Orthorhombic PbSn2CdTe4 from first principles

This crystal was modelled from PbSn2ZnS4 (Pmm2; itself made from PbS by substitution) by replacing S by Te, then replacing Zn by Cd.

Method
VASP relaxed the cell in r2SCAN, with PBE PAW potentials (Cd, Sn_d, Te, Pb_d), a 450 eV cutoff, Gaussian smearing of 0.1 eV. A copy was also relaxed with PBEsol (VASP) and the machine-learned potential PET-OMAD-S.

Computing times, on virtual CPUs of a shared Intel Xeon server
Method | k-points | One run
r2SCAN (VASP) | 8×6×4 | not given
r2SCAN (GPAW) | 8×6×4 | 3.6 min on 8 CPUs
PBEsol (VASP) | 8×6×4 | not given
mBEEF (VASP) | 8×6×4 | not given
HSE06 (VASP) | 5×3×2 | not given
PET-OMAD-S | n/a | under 1 s on 1 CPU
One run is the wall time to compute the 8-atom cell from scratch, at fixed geometry with those k-points, plus any analysis of its bands, orbitals and charges, which differs between methods.

Structure
{"space_group": "Pmm2 (No. 25)", "abc_angstrom": [4.486, 6.366, 8.947], "angles": [90, 90, 90], "sites": [["Te", "1b", 0, 0.5, 0.4929], ["Te", "1b", 0, 0.5, 0.0151], ["Te", "1c", 0.5, 0, 0.2581], ["Te", "1c", 0.5, 0, 0.7452], ["Cd", "1d", 0.5, 0.5, 0.2459], ["Sn", "1a", 0, 0, 0.4962], ["Sn", "1d", 0.5, 0.5, 0.7458], ["Pb", "1a", 0, 0, 0.0008]]}

Cd has 6 Te at 3.05 to 3.18 Å; Sn has 6 Te at 3.09 to 3.29 Å.

Properties
Method | Formation energy (eV/atom) | Volume per atom (Å³) | Bulk modulus (GPa)
r2SCAN | −0.348 | 31.94 | n/a
PBEsol | −0.293 | 30.66 | n/a
PET-OMAD-S | −0.299 | 30.60 | 44

It has no band gap in r2SCAN.

Stability
At 0 K, PET-OMAD-S finds no imaginary vibration in a supercell of 32 atoms.